Relaxed structures: SnGe4S2Se3

Biaxial strain was applied to SnGe4S2Se3 in the (10-10) plane. Positive strain is tensile. Indices refer to the conventional cell of the ordered crystal (R3m). The atoms and the rest of the lattice relaxed, so that the only stress is the imposed one.

SnGe4S2Se3 (R3m), relaxed in r2SCAN+rVV10 (VASP):
{"group": "R3m", "cell": {"a": 3.91, "c": 51.578}, "sites": [["Ge", "3a", 0, 0, 0.0046], ["Ge", "3a", 0, 0, 0.1994], ["Ge", "3a", 0, 0, 0.4046], ["Ge", "3a", 0, 0, 0.8044], ["S", "3a", 0, 0, 0.2995], ["S", "3a", 0, 0, 0.4946], ["Se", "3a", 0, 0, 0.0978], ["Se", "3a", 0, 0, 0.6978], ["Se", "3a", 0, 0, 0.8927], ["Sn", "3a", 0, 0, 0.6046]]}

SnGe4S2Se3 (R3m), relaxed in PBE (CP2K):
{"group": "R3m", "cell": {"a": 3.975, "c": 52.06}, "sites": [["Ge", "3a", 0, 0, 0.1956], ["Ge", "3a", 0, 0, 0.5955], ["Ge", "3a", 0, 0, 0.8006], ["Ge", "3a", 0, 0, 0.9955], ["S", "3a", 0, 0, 0.5054], ["S", "3a", 0, 0, 0.7002], ["Se", "3a", 0, 0, 0.1073], ["Se", "3a", 0, 0, 0.3022], ["Se", "3a", 0, 0, 0.9022], ["Sn", "3a", 0, 0, 0.3954]]}

SnGe4S2Se3 (R3m), -1% biaxial strain in the (10-10) plane, relaxed in LDA (VASP):
{"group": "Cm", "cell": {"a": 6.85, "b": 3.843, "c": 16.187, "beta": 96.91}, "sites": [["Ge", "2a", 0.0156, 0, 0.0063], ["Ge", "2a", 0.2097, 0, 0.5907], ["Ge", "2a", 0.3202, 0.5, 0.4072], ["Ge", "2a", 0.4179, 0, 0.2068], ["S", "2a", 0.287, 0, 0.9066], ["S", "2a", 0.4824, 0, 0.4917], ["Se", "2a", 0.0899, 0, 0.3002], ["Se", "2a", 0.1893, 0.5, 0.0995], ["Se", "2a", 0.3824, 0.5, 0.684], ["Sn", "2a", 0.1058, 0.5, 0.8071]]}

SnGe4S2Se3 (R3m), -1% biaxial strain in the (10-10) plane, relaxed in PBE (CP2K):
{"group": "Cm", "cell": {"a": 6.945, "b": 3.935, "c": 17.301, "beta": 96.87}, "sites": [["Ge", "2a", 0.0051, 0, 0.0127], ["Ge", "2a", 0.2026, 0, 0.5975], ["Ge", "2a", 0.312, 0.5, 0.4127], ["Ge", "2a", 0.4078, 0, 0.2129], ["S", "2a", 0.2961, 0, 0.9], ["S", "2a", 0.4927, 0, 0.4847], ["Se", "2a", 0.0946, 0, 0.2939], ["Se", "2a", 0.1936, 0.5, 0.0938], ["Se", "2a", 0.3909, 0.5, 0.6786], ["Sn", "2a", 0.1045, 0.5, 0.8131]]}

SnGe4S2Se3 (R3m), +1% biaxial strain in the (10-10) plane, relaxed in LDA (VASP):
{"group": "Cm", "cell": {"a": 6.677, "b": 3.921, "c": 16.567, "beta": 98.23}, "sites": [["Ge", "2a", 0.0022, 0, 0.0099], ["Ge", "2a", 0.1976, 0, 0.594], ["Ge", "2a", 0.3005, 0.5, 0.4104], ["Ge", "2a", 0.4014, 0, 0.2102], ["S", "2a", 0.3024, 0, 0.9032], ["S", "2a", 0.4974, 0, 0.4876], ["Se", "2a", 0.1, 0, 0.2969], ["Se", "2a", 0.2, 0.5, 0.0964], ["Se", "2a", 0.3954, 0.5, 0.6807], ["Sn", "2a", 0.1031, 0.5, 0.8106]]}

SnGe4S2Se3 (R3m), +1% biaxial strain in the (10-10) plane, relaxed in PBE (CP2K):
{"group": "Cm", "cell": {"a": 6.839, "b": 4.015, "c": 17.695, "beta": 97.94}, "sites": [["Ge", "2a", 0.0044, 0, 0.0142], ["Ge", "2a", 0.1993, 0, 0.5989], ["Ge", "2a", 0.3018, 0.5, 0.4139], ["Ge", "2a", 0.4035, 0, 0.2143], ["S", "2a", 0.3003, 0, 0.8986], ["S", "2a", 0.4953, 0, 0.4831], ["Se", "2a", 0.0985, 0, 0.2926], ["Se", "2a", 0.1988, 0.5, 0.0926], ["Se", "2a", 0.3939, 0.5, 0.6773], ["Sn", "2a", 0.1043, 0.5, 0.8146]]}

SnGe4S2Se3 (R3m), +2% biaxial strain in the (10-10) plane, relaxed in LDA (VASP):
{"group": "Cm", "cell": {"a": 6.63, "b": 3.96, "c": 16.745, "beta": 98.58}, "sites": [["Ge", "2a", 0.0991, 0.5, 0.7891], ["Ge", "2a", 0.2008, 0, 0.589], ["Ge", "2a", 0.302, 0.5, 0.4052], ["Ge", "2a", 0.4978, 0.5, 0.9893], ["S", "2a", 0.0023, 0.5, 0.5132], ["S", "2a", 0.1976, 0.5, 0.0976], ["Se", "2a", 0.1037, 0, 0.32], ["Se", "2a", 0.2997, 0, 0.9042], ["Se", "2a", 0.3998, 0.5, 0.7039], ["Sn", "2a", 0.3972, 0, 0.1886]]}

SnGe4S2Se3 (R3m), +2% biaxial strain in the (10-10) plane, relaxed in r2SCAN+rVV10 (VASP):
{"group": "Cm", "cell": {"a": 6.671, "b": 3.988, "c": 17.723, "beta": 98.4}, "sites": [["Ge", "2a", 0.0034, 0, 0.015], ["Ge", "2a", 0.1993, 0, 0.5992], ["Ge", "2a", 0.2992, 0.5, 0.414], ["Ge", "2a", 0.402, 0, 0.215], ["S", "2a", 0.301, 0, 0.8974], ["S", "2a", 0.4963, 0, 0.4825], ["Se", "2a", 0.0993, 0, 0.2924], ["Se", "2a", 0.1997, 0.5, 0.0925], ["Se", "2a", 0.3959, 0.5, 0.6769], ["Sn", "2a", 0.104, 0.5, 0.8151]]}

SnGe4S2Se3 (R3m), +2% biaxial strain in the (10-10) plane, relaxed in PBE (CP2K):
{"group": "Cm", "cell": {"a": 6.795, "b": 4.054, "c": 17.886, "beta": 98.33}, "sites": [["Ge", "2a", 0.004, 0, 0.0147], ["Ge", "2a", 0.1991, 0, 0.5993], ["Ge", "2a", 0.2994, 0.5, 0.4142], ["Ge", "2a", 0.4025, 0, 0.2147], ["S", "2a", 0.3009, 0, 0.8981], ["S", "2a", 0.4961, 0, 0.4827], ["Se", "2a", 0.0993, 0, 0.2922], ["Se", "2a", 0.1998, 0.5, 0.0922], ["Se", "2a", 0.3951, 0.5, 0.6769], ["Sn", "2a", 0.104, 0.5, 0.815]]}

SnGe4S2Se3 (R3m), +2% biaxial strain in the (10-10) plane, other dimensions held, relaxed in LDA (VASP):
{"group": "Cm", "cell": {"a": 6.724, "b": 3.96, "c": 16.71, "beta": 97.71}, "sites": [["Ge", "2a", 0.0961, 0.5, 0.7887], ["Ge", "2a", 0.1978, 0, 0.5886], ["Ge", "2a", 0.3009, 0.5, 0.4047], ["Ge", "2a", 0.4952, 0.5, 0.989], ["S", "2a", 0.0048, 0.5, 0.5135], ["S", "2a", 0.1998, 0.5, 0.0982], ["Se", "2a", 0.1067, 0, 0.3201], ["Se", "2a", 0.3014, 0, 0.9046], ["Se", "2a", 0.4016, 0.5, 0.7042], ["Sn", "2a", 0.3957, 0, 0.1883]]}

SnGe4S2Se3 (R3m), +2% biaxial strain in the (10-10) plane, other dimensions held, relaxed in PBE (CP2K):
{"group": "Cm", "cell": {"a": 6.885, "b": 4.054, "c": 17.848, "beta": 97.39}, "sites": [["Ge", "2a", 0.0948, 0.5, 0.785], ["Ge", "2a", 0.197, 0, 0.5854], ["Ge", "2a", 0.2995, 0.5, 0.4003], ["Ge", "2a", 0.4937, 0.5, 0.9851], ["S", "2a", 0.0062, 0.5, 0.5176], ["S", "2a", 0.2014, 0.5, 0.1024], ["Se", "2a", 0.1077, 0, 0.3232], ["Se", "2a", 0.3024, 0, 0.9081], ["Se", "2a", 0.4029, 0.5, 0.7081], ["Sn", "2a", 0.3944, 0, 0.1847]]}
